Relaxed structures: WHfSTe3

One point defect at a time was put into a sheet of WHfSTe3: S vacancy; Te-on-S antisite; W vacancy. The perfect cell has 36 atoms. Its lattice was held, and the atoms relaxed.

A neutral S vacancy in a sheet of WHfSTe3, 36-atom cell, relaxed in PBEsol:
35
Lattice="6.24 -10.4607 0 6.24 10.4607 0 0 0 16.8706" pbc="T T F"
Te 4.888 -7.038 6.596
Te 4.798 -3.529 6.587
Te 4.719 0.008 6.605
Te 11.128 0.064 6.596
Te 4.719 3.479 6.605
Te 4.798 7.015 6.587
S 7.809 -5.331 6.911
S 7.798 -1.77 6.869
S 1.569 -1.643 6.911
S 7.786 1.743 6.873
S 7.798 5.256 6.869
Hf 8.716 -3.531 8.324
Hf 2.476 -3.443 8.324
Hf 8.722 -0.015 8.318
Hf 8.722 3.502 8.318
W 6.01 -8.717 8.423
W 5.908 -5.269 8.425
W 5.877 -1.765 8.377
Hf 2.393 0.12 8.392
W 5.869 1.743 8.378
Hf 2.393 3.367 8.392
W 5.877 5.252 8.377
W 5.908 8.756 8.425
Te 4.756 -7.002 10.15
Te 4.747 -3.494 10.139
Te 4.737 -0.01 10.123
Te 10.996 0.029 10.15
Te 4.737 3.497 10.123
Te 4.747 6.981 10.139
Te 7.785 -5.284 10.44
Te 7.779 -1.775 10.4
Te 1.545 -1.689 10.44
Te 7.78 1.743 10.387
Te 7.779 5.261 10.4
Te 1.519 1.743 10.618

A neutral Te-on-S antisite in a sheet of WHfSTe3, 36-atom cell, relaxed in PBEsol:
36
Lattice="6.24 -10.4607 0 6.24 10.4607 0 0 0 16.8706" pbc="T T F"
Te 1.55 1.743 6.365
Te 4.755 -6.942 6.61
Te 4.791 -3.473 6.611
Te 4.828 -0.01 6.606
Te 10.995 -0.031 6.61
Te 4.828 3.497 6.606
Te 4.791 6.96 6.611
S 7.795 -5.203 6.904
S 1.555 -1.77 6.904
S 7.793 -1.736 6.91
S 7.79 1.743 6.919
S 7.793 5.223 6.91
Hf 2.5 -0.012 8.326
Hf 2.5 3.499 8.326
W 5.862 -8.717 8.388
W 5.892 -5.226 8.41
Hf 2.482 -3.502 8.365
Hf 8.722 -3.471 8.365
W 5.89 -1.737 8.434
Hf 8.708 0.001 8.374
W 5.878 1.743 8.441
Hf 8.708 3.486 8.374
W 5.89 5.224 8.434
W 5.892 8.712 8.41
Te 4.761 -6.981 10.158
Te 4.753 -3.494 10.17
Te 4.742 -0.004 10.176
Te 11.001 0.007 10.158
Te 4.742 3.491 10.176
Te 4.753 6.981 10.17
Te 7.784 -5.243 10.432
Te 1.544 -1.73 10.432
Te 1.546 1.743 10.372
Te 7.778 -1.744 10.472
Te 7.773 1.743 10.472
Te 7.778 5.231 10.472

A neutral W vacancy in a sheet of WHfSTe3, 36-atom cell, relaxed in PBEsol:
35
Lattice="6.24 -10.4607 0 6.24 10.4607 0 0 0 16.8706" pbc="T T F"
Te 4.88 -6.891 6.576
Te 4.728 -3.374 6.596
Te 11.121 -0.083 6.576
Te 4.728 6.86 6.596
Te 4.762 0.152 6.666
Te 4.762 3.335 6.666
S 7.935 1.743 6.768
S 7.772 -5.146 6.909
S 1.532 -1.827 6.909
S 7.755 -1.687 6.907
S 1.522 1.743 6.892
S 7.755 5.173 6.907
Hf 8.814 0.088 8.219
Hf 8.814 3.399 8.219
Hf 2.403 -0.029 8.348
Hf 2.403 3.516 8.348
W 5.843 -8.717 8.393
W 5.858 -5.095 8.404
Hf 2.453 -3.545 8.382
Hf 8.693 -3.429 8.382
W 5.872 -1.692 8.433
W 5.872 5.179 8.433
W 5.858 8.582 8.404
Te 4.793 -6.945 10.141
Te 11.033 -0.028 10.141
Te 4.748 0.18 10.061
Te 4.748 3.307 10.061
Te 4.708 -3.406 10.199
Te 4.708 6.893 10.199
Te 7.742 -1.541 10.408
Te 1.518 1.743 10.406
Te 7.742 5.028 10.408
Te 7.753 -5.141 10.451
Te 1.513 -1.833 10.451
Te 8.113 1.743 10.605
